Al3GaTe4 (I422)

This crystal was derived from In3GaTe4 (I422; itself made from InTe by substitution) by replacing In by Al.

Method
The geometry is from PBEsol (VASP, 450 eV cutoff) under symmetry constraints. Values from the machine-learned potential PET-OMat-S follow a separate relaxation.

Computing times, on virtual CPUs of a shared server
Method | k-points | One run
PBEsol (VASP) | 7×7×7 | 3.1 min on 1 CPU
PET-OMat-S | n/a | under 1 s on 1 CPU
One run is the wall time to compute the 8-atom cell from scratch, at fixed geometry with those k-points, plus any analysis of its bands, orbitals and charges, which differs between methods.

A machine-learned potential finds that this structure, once disturbed, distorts and gains at least 26 meV per atom.

Structure
The crystal is tetragonal (I422). Its primitive cell in POSCAR format:
Al3GaTe4
1.0
3.2909 -4.0074 4.0074
3.2909 4.0074 -4.0074
-3.2909 4.0074 4.0074
Ga Al Te
1 3 4
Direct
0.5 0.5 0
0 0 0
0 0.5 0.5
0.5 0 0.5
0.4327 0.9327 0.8654
0.9327 0.0673 0.5
0.5673 0.4327 0.5
0.0673 0.5673 0.1346

Properties
Property | Method and value
Formation energy (eV/atom) | PBEsol gives −0.207, PET-OMat-S gives −0.239
Volume per atom (Å³) | PBEsol gives 26.42, PET-OMat-S gives 28.82

It has no band gap in PBEsol.

Stability
At 0 K, PET-OMat-S finds it unstable, with imaginary vibration at the zone centre (down to 60i cm⁻¹).